Relaxed structures: Nb3Sb

In Nb3Sb, every Nb atom was replaced by Ti, V or Ta. Each began in the structure of Nb3Sb, and the atoms and the lattice relaxed within its symmetry.

Ti3Sb (Pm-3n), relaxed in LAK (VASP):
{"group": "Pm-3n", "cell": {"a": 5.26}, "sites": [["Sb", "2a", 0, 0, 0], ["Ti", "6c", 0, 0.5, 0.25]]}

V3Sb (Pm-3n), held on the lattice of Nb3Sb, relaxed in r2SCAN (VASP):
{"group": "Pm-3n", "cell": {"a": 5.279}, "sites": [["Sb", "2a", 0, 0, 0], ["V", "6c", 0, 0.5, 0.25]]}

V3Sb (Pm-3n), held on the lattice of Nb3Sb, relaxed in LAK (VASP):
{"group": "Pm-3n", "cell": {"a": 5.375}, "sites": [["Sb", "2a", 0, 0, 0], ["V", "6c", 0, 0.5, 0.25]]}
